Relaxed structures: YLuF6

One point defect at a time was put into YLuF6: F vacancy; Y interstitial. The perfect cell has 32 atoms. Its lattice was held, and the atoms relaxed.

A neutral F vacancy in YLuF6 (Fm-3m), 32-atom cell, spin-polarized, relaxed in PBEsol (GPAW):
{"group": "P4mm", "cell": {"a": 8.585, "c": 8.585}, "sites": [["F", "1a", 0, 0, 0.249], ["F", "1b", 0.5, 0.5, 0.2469], ["F", "1b", 0.5, 0.5, 0.75], ["F", "2c", 0, 0.5, 0.2519], ["F", "2c", 0, 0.5, 0.7486], ["F", "4e", 0, 0.2477, 0.9993], ["F", "4e", 0, 0.2506, 0.5044], ["F", "4f", 0.2483, 0.5, 0.4972], ["F", "4f", 0.2515, 0.5, 0.9999], ["Lu", "1a", 0, 0, 0.9978], ["Lu", "1b", 0.5, 0.5, 0.9986], ["Lu", "2c", 0, 0.5, 0.5005], ["Y", "1a", 0, 0, 0.5027], ["Y", "1b", 0.5, 0.5, 0.4982], ["Y", "2c", 0, 0.5, 0.9999]]}

A neutral Y interstitial in YLuF6 (Fm-3m), 32-atom cell, spin-polarized, relaxed in PBEsol (GPAW):
33
Lattice="0 -6.0707 6.0707 8.5852 0 0 0 6.0707 6.0707" pbc="T T T"
Y 0.126 -0.131 0.229
Lu 4.045 -0.127 0.203
F 4.887 -1.541 1.544
F 7.847 -1.559 1.591
F 4.176 1.432 1.631
F 0.033 1.448 1.682
Lu 0.101 -2.917 2.99
Y 4.022 -2.893 2.979
Y 4.263 3.041 3.106
Lu 8.526 3.038 3.137
F 6.408 2.706 3.157
F 2.087 3.129 3.321
F 2.05 -3.543 3.551
F 0.005 -1.509 4.571
F 4.129 -1.447 4.559
F 0.002 1.661 4.794
F 4.188 1.651 4.796
F 2.098 -5.619 5.657
F 6.361 -0.011 5.832
Lu 4.243 -0.014 6.168
Y 8.506 -0.029 6.176
F 2.096 0.172 6.275
F 3.999 -1.693 7.481
F 0.179 -1.689 7.554
F 4.595 1.264 7.961
F 8.112 1.274 7.986
F 6.368 2.763 9.301
Y 6.365 0.572 9.76
F 4.604 -1.199 10.464
F 8.136 -1.227 10.459
F 4.496 1.44 10.631
F 8.236 1.442 10.627
F 6.366 0.114 11.95
